Orthorhombic In5Sc3N8 from first principles

This crystal was derived from In5Ga3N8 (Cmm2; itself made from Ga3AlN4 by substitution) by replacing Ga by Sc.

How was it computed?
Structure relaxed by PBEsol in the program VASP. Relaxed separately: the machine-learned potential PET-MAD-S 1.6.

Computing times, on virtual CPUs of a shared server
Method | k-points | One run
PBEsol (VASP) | 5×5×3 | 3.7 min on 4 CPUs
PET-MAD-S 1.6 | n/a | under 1 s on 1 CPU
One run is the wall time to compute the 16-atom cell from scratch, at fixed geometry with those k-points, plus any analysis of its bands, orbitals and charges, which differs between methods.

What does the calculation predict?
Property | PBEsol | PET-MAD-S 1.6
Band gap (eV) | 0.92 | n/a
Formation energy (eV/atom) | −0.654 | −0.767
Volume per atom (Å³) | 15.00 | 15.23
Bulk modulus (GPa) | n/a | 136
Harmonic-mean electron mass (m_e) | 0.202 | n/a
Harmonic-mean hole mass (m_e) | 0.65 | n/a

In PBEsol the gap is direct; the valence edge is mainly N p; the conduction edge is mainly N s and In s.

What is known of its stability?
At 0 K, PET-MAD-S 1.6 finds no imaginary vibration in a supercell of 64 atoms.

Where are the atoms?
The crystal is orthorhombic, Cmm2 (No. 35), with a = 6.995 Å, b = 7.000 Å, c = 9.804 Å. Its sites are N 4e (0, 0.250, 0.376), 4d (0.255, 0, 0.119), 4e (0, 0.258, 0.870), 4d (0.249, 0, 0.635); Sc 2b (0, 1/2, 0.996), 4c (1/4, 1/4, 0.752); In 2a (0, 0, 0.994), 4c (1/4, 1/4, 0.248), 2a (0, 0, 0.505), 2b (0, 1/2, 0.506). Sc has 4 N at 2.09 to 2.10 Å; In has 4 N at 2.16 to 2.18 Å.